Trigonal AgHgClBr from first principles

AgHgClBr was modelled from AgCuClBr (P3m1; itself made from CuCl by substitution) by replacing Cu by Hg.

How was it computed?
The geometry is from PBEsol (VASP, 520 eV cutoff) under symmetry constraints. Values from the machine-learned potential PET-OMat-S follow a separate relaxation.

Computing times, on virtual CPUs of a shared server
Method | k-points | One run
PBEsol (VASP) | 11×11×6 | 4.7 min on 1 CPU
PET-OMat-S | n/a | under 1 s on 1 CPU
One run is the wall time to compute the 4-atom cell from scratch, at fixed geometry with those k-points, plus any analysis of its bands, orbitals and charges, which differs between methods.

A machine-learned potential finds that this structure, once disturbed, distorts and gains at least 131 meV per atom. The density of states is a broadened average over interpolated bands, and can be 20% or more from the value at the Fermi level itself. The formation energy's elemental references include the Br2 molecule. The Fermi velocity is from interpolated bands, which at times puts it 10 to 20% too low.

Where are the atoms?
data_AgHgClBr
_symmetry_space_group_name_H-M 'P3m1'
_symmetry_Int_Tables_number 156
_cell_length_a 4.17
_cell_length_b 4.17
_cell_length_c 7.937
_cell_angle_alpha 90
_cell_angle_beta 90
_cell_angle_gamma 120
loop_
_atom_site_label
_atom_site_fract_x
_atom_site_fract_y
_atom_site_fract_z
Cl1 0 0 0.9873
Hg1 0 0 0.3414
Br1 0.3333 0.6667 0.5468
Ag1 0.3333 0.6667 0.8745

What is known of its stability?
At 0 K, PET-OMat-S finds it unstable, with imaginary vibration in a supercell of 16 atoms (down to 77i cm⁻¹).

What does the calculation predict?
Property | PBEsol | PET-OMat-S
Formation energy (eV/atom) | −0.226 | −0.363
Volume per atom (Å³) | 29.88 | 33.00
Bulk modulus (GPa) | n/a | 19
Density of states at E_F (states/eV per atom) | 0.88 | n/a
Mean Fermi velocity (10⁵ m/s) | 1.6 | n/a

It has no band gap in PBEsol, and the states at the Fermi level are mainly Hg s and Br p.